Relaxed structures: SnSi3

The amount of Ga in SnSi3 was varied, by putting it in place of one Sn atom in cells of 32 and 16 atoms. In each cell the atoms and the lattice relaxed.

Ga substituting for Sn in SnSi3 (Fmm2), 12.5% Ga, relaxed in PBEsol (VASP) (doubtful):
{"group": "Imm2", "cell": {"a": 9.598, "b": 15.983, "c": 10.089}, "sites": [["Ga", "2a", 0, 0, 0.6794], ["Si", "2a", 0, 0, 0.3394], ["Si", "2b", 0, 0.5, 0.3363], ["Si", "4c", 0.177, 0, 0.503], ["Si", "4c", 0.1846, 0.5, 0.4912], ["Si", "4d", 0, 0.1171, 0.8271], ["Si", "4d", 0, 0.2492, 0.3364], ["Si", "4d", 0, 0.3749, 0.8378], ["Si", "8e", 0.1815, 0.1246, 0.9869], ["Si", "8e", 0.1849, 0.2503, 0.4916], ["Si", "8e", 0.186, 0.3763, 0.9923], ["Sn", "2b", 0, 0.5, 0.6814], ["Sn", "4d", 0, 0.124, 0.1803], ["Sn", "4d", 0, 0.2485, 0.683], ["Sn", "4d", 0, 0.3745, 0.1813]]}

Ga substituting for Sn in SnSi3 (Fmm2), 25% Ga, relaxed in PBEsol (VASP) (doubtful):
16
Lattice="7.9358 0 0 3.9679 5.0366 4.7726 -3.9679 -5.0366 4.7726" pbc="T T T"
Si -0.012 -0.118 1.75
Si 3.98 -0.118 1.75
Si 1.984 -0.072 3.014
Si 5.952 0.02 3.063
Sn -0.017 -3.22 4.773
Sn 3.985 -3.22 4.773
Si 1.984 -1.653 4.773
Si 5.952 -1.612 4.773
Ga 5.952 1.795 4.773
Sn 1.984 1.859 4.773
Si 4.086 3.314 4.773
Si 7.818 3.314 4.773
Si 1.984 -0.072 6.531
Si 5.952 0.02 6.483
Si -0.012 -0.118 7.796
Si 3.98 -0.118 7.796
